Relaxed structures: WSSe

One point defect at a time was put into WSSe: S vacancy; Se-on-S antisite; Se vacancy. The perfect cell has 24 atoms. Its lattice was held, and the atoms relaxed.

A neutral S vacancy in WSSe (P-6m2), 24-atom cell, relaxed in PBE+D3(BJ) (VASP):
{"group": "P3m1", "cell": {"a": 6.428, "c": 12.469}, "sites": [["S", "1b", "1/3", "2/3", 0.3757], ["S", "3d", 0.3313, 0.1657, 0.6246], ["S", "3d", 0.3394, 0.1697, 0.377], ["Se", "1a", 0, 0, 0.1366], ["Se", "1a", 0, 0, 0.8621], ["Se", "3d", 0.0007, 0.5004, 0.8619], ["Se", "3d", 0.5001, 0.0002, 0.1367], ["W", "1a", 0, 0, 0.5004], ["W", "1b", "1/3", "2/3", 0.9996], ["W", "3d", 0.0077, 0.5039, 0.5008], ["W", "3d", 0.3335, 0.1668, 0.9992]]}
